Relaxed structures: Ge7Si5

The amount of P in Ge7Si5 was varied, by putting it in place of one Si atom (site 5 of 5) in cells of 48 and 12 atoms. In each cell the atoms and the lattice relaxed.

Ge7Si5 (P3m1), relaxed in rSCAN (GPAW):
{"group": "P3m1", "cell": {"a": 3.924, "c": 19.468}, "sites": [["Ge", "1a", 0, 0, 0.1888], ["Ge", "1a", 0, 0, 0.5211], ["Ge", "1a", 0, 0, 0.9786], ["Ge", "1b", "1/3", "2/3", 0.0232], ["Ge", "1b", "1/3", "2/3", 0.4764], ["Ge", "1b", "1/3", "2/3", 0.6863], ["Ge", "1b", "1/3", "2/3", 0.8133], ["Si", "1a", 0, 0, 0.3133], ["Si", "1a", 0, 0, 0.6451], ["Si", "1a", 0, 0, 0.8546], ["Si", "1b", "1/3", "2/3", 0.1471], ["Si", "1b", "1/3", "2/3", 0.3521]]}

Ge7Si5 (P3m1), relaxed in LDA (CP2K):
{"group": "P3m1", "cell": {"a": 3.871, "c": 19.209}, "sites": [["Ge", "1a", 0, 0, 0.1886], ["Ge", "1a", 0, 0, 0.5211], ["Ge", "1a", 0, 0, 0.9786], ["Ge", "1b", "1/3", "2/3", 0.0229], ["Ge", "1b", "1/3", "2/3", 0.4767], ["Ge", "1b", "1/3", "2/3", 0.6865], ["Ge", "1b", "1/3", "2/3", 0.8132], ["Si", "1a", 0, 0, 0.3132], ["Si", "1a", 0, 0, 0.6452], ["Si", "1a", 0, 0, 0.8545], ["Si", "1b", "1/3", "2/3", 0.1469], ["Si", "1b", "1/3", "2/3", 0.3524]]}

P substituting for Si (site 5 of 5) in Ge7Si5 (P3m1), 5% P, spin-polarized, relaxed in r2SCAN (VASP):
{"group": "P3m1", "cell": {"a": 7.848, "c": 19.379}, "sites": [["Ge", "1a", 0, 0, 0.0244], ["Ge", "1a", 0, 0, 0.476], ["Ge", "1a", 0, 0, 0.686], ["Ge", "1a", 0, 0, 0.8133], ["Ge", "1b", "1/3", "2/3", 0.1894], ["Ge", "1b", "1/3", "2/3", 0.5212], ["Ge", "1b", "1/3", "2/3", 0.9778], ["Ge", "3d", 0.0003, 0.5001, 0.4761], ["Ge", "3d", 0.0013, 0.5007, 0.0233], ["Ge", "3d", 0.3334, 0.1667, 0.5207], ["Ge", "3d", 0.3339, 0.167, 0.9797], ["Ge", "3d", 0.3387, 0.1693, 0.1887], ["Ge", "3d", 0.5002, 0.0004, 0.6862], ["Ge", "3d", 0.5004, 0.0007, 0.8138], ["P", "1a", 0, 0, 0.1481], ["Si", "1a", 0, 0, 0.3512], ["Si", "1b", "1/3", "2/3", 0.3137], ["Si", "1b", "1/3", "2/3", 0.6455], ["Si", "1b", "1/3", "2/3", 0.8539], ["Si", "3d", 0.0023, 0.5011, 0.1467], ["Si", "3d", 0.3322, 0.1661, 0.8551], ["Si", "3d", 0.3333, 0.1667, 0.645], ["Si", "3d", 0.3334, 0.1667, 0.3132], ["Si", "3d", 0.5, 0.0001, 0.3514]]}

P substituting for Si (site 5 of 5) in Ge7Si5 (P3m1), 5% P, spin-polarized, relaxed in PBEsol (GPAW):
{"group": "P3m1", "cell": {"a": 7.864, "c": 19.397}, "sites": [["Ge", "1a", 0, 0, 0.0247], ["Ge", "1a", 0, 0, 0.476], ["Ge", "1a", 0, 0, 0.6858], ["Ge", "1a", 0, 0, 0.8132], ["Ge", "1b", "1/3", "2/3", 0.1897], ["Ge", "1b", "1/3", "2/3", 0.521], ["Ge", "1b", "1/3", "2/3", 0.9777], ["Ge", "3d", 0.0003, 0.5001, 0.4758], ["Ge", "3d", 0.0016, 0.5008, 0.0233], ["Ge", "3d", 0.3336, 0.1668, 0.5205], ["Ge", "3d", 0.3338, 0.1669, 0.9799], ["Ge", "3d", 0.3382, 0.1691, 0.1888], ["Ge", "3d", 0.5002, 0.0005, 0.6862], ["Ge", "3d", 0.5005, 0.0009, 0.8138], ["P", "1a", 0, 0, 0.1486], ["Si", "1a", 0, 0, 0.3511], ["Si", "1b", "1/3", "2/3", 0.314], ["Si", "1b", "1/3", "2/3", 0.6455], ["Si", "1b", "1/3", "2/3", 0.8537], ["Si", "3d", 0.0028, 0.5014, 0.1468], ["Si", "3d", 0.332, 0.166, 0.8552], ["Si", "3d", 0.333, 0.1665, 0.3134], ["Si", "3d", 0.3334, 0.1667, 0.6449], ["Si", "3d", 0.5001, 0.0001, 0.351]]}

P substituting for Si (site 5 of 5) in Ge7Si5 (P3m1), 5% P, spin-polarized, relaxed in LDA (CP2K):
{"group": "P3m1", "cell": {"a": 7.754, "c": 19.141}, "sites": [["Ge", "1a", 0, 0, 0.024], ["Ge", "1a", 0, 0, 0.4765], ["Ge", "1a", 0, 0, 0.6861], ["Ge", "1a", 0, 0, 0.8131], ["Ge", "1b", "1/3", "2/3", 0.1894], ["Ge", "1b", "1/3", "2/3", 0.521], ["Ge", "1b", "1/3", "2/3", 0.9779], ["Ge", "3d", 0.0002, 0.5001, 0.4764], ["Ge", "3d", 0.0014, 0.5007, 0.023], ["Ge", "3d", 0.3334, 0.1667, 0.5205], ["Ge", "3d", 0.3339, 0.1669, 0.9799], ["Ge", "3d", 0.3387, 0.1693, 0.1885], ["Ge", "3d", 0.5002, 0.0004, 0.6864], ["Ge", "3d", 0.5004, 0.0007, 0.8137], ["P", "1a", 0, 0, 0.1481], ["Si", "1a", 0, 0, 0.3515], ["Si", "1b", "1/3", "2/3", 0.3137], ["Si", "1b", "1/3", "2/3", 0.6455], ["Si", "1b", "1/3", "2/3", 0.8539], ["Si", "3d", 0.0029, 0.5014, 0.1464], ["Si", "3d", 0.3322, 0.1661, 0.8551], ["Si", "3d", 0.3331, 0.1666, 0.3131], ["Si", "3d", 0.3333, 0.1666, 0.645], ["Si", "3d", 0.5, 0, 0.3516]]}

P substituting for Si (site 5 of 5) in Ge7Si5 (P3m1), 20% P, relaxed in r2SCAN (VASP):
12
Lattice="-1.9727 -3.4168 0 -1.9727 3.4168 0 0 0 -19.1902" pbc="T T T"
Ge 0 0 -18.846
Si 0 0 -16.44
Ge -1.973 1.139 -15.659
Ge -1.973 1.139 -13.181
Si 0 0 -12.389
Ge 0 0 -9.97
Ge -1.973 1.139 -9.108
Si -1.973 1.139 -6.694
Si 0 0 -5.989
Ge 0 0 -3.575
P -1.973 1.139 -2.824
Ge -1.973 1.139 -0.466

P substituting for Si (site 5 of 5) in Ge7Si5 (P3m1), 20% P, relaxed in PBEsol (GPAW):
12
Lattice="-1.9762 -3.4228 0 -1.9762 3.4228 0 0 0 -19.204" pbc="T T T"
Ge 0 0 -18.861
Si 0 0 -16.451
Ge -1.976 1.141 -15.67
Ge -1.976 1.141 -13.189
Si 0 0 -12.397
Ge 0 0 -9.971
Ge -1.976 1.141 -9.11
Si -1.976 1.141 -6.692
Si 0 0 -6.002
Ge 0 0 -3.584
P -1.976 1.141 -2.831
Ge -1.976 1.141 -0.465

P substituting for Si (site 5 of 5) in Ge7Si5 (P3m1), 20% P, relaxed in rSCAN (GPAW):
12
Lattice="-1.9752 -3.4212 0 -1.9752 3.4212 0 0 0 -19.2228" pbc="T T T"
Ge 0 0 -18.879
Si 0 0 -16.469
Ge -1.975 1.14 -15.683
Ge -1.975 1.14 -13.204
Si 0 0 -12.409
Ge 0 0 -9.985
Ge -1.975 1.14 -9.125
Si -1.975 1.14 -6.706
Si 0 0 -6.001
Ge 0 0 -3.582
P -1.975 1.14 -2.828
Ge -1.975 1.14 -0.465

P substituting for Si (site 5 of 5) in Ge7Si5 (P3m1), 20% P, relaxed in LDA (CP2K):
12
Lattice="-1.9485 -3.3749 0 -1.9485 3.3749 0 0 0 -18.952" pbc="T T T"
Ge 0 0 -18.613
Si 0 0 -16.234
Ge -1.949 1.125 -15.462
Ge -1.949 1.125 -13.021
Si 0 0 -12.237
Ge 0 0 -9.843
Ge -1.949 1.125 -9.002
Si -1.949 1.125 -6.616
Si 0 0 -5.917
Ge 0 0 -3.533
P -1.949 1.125 -2.785
Ge -1.949 1.125 -0.449
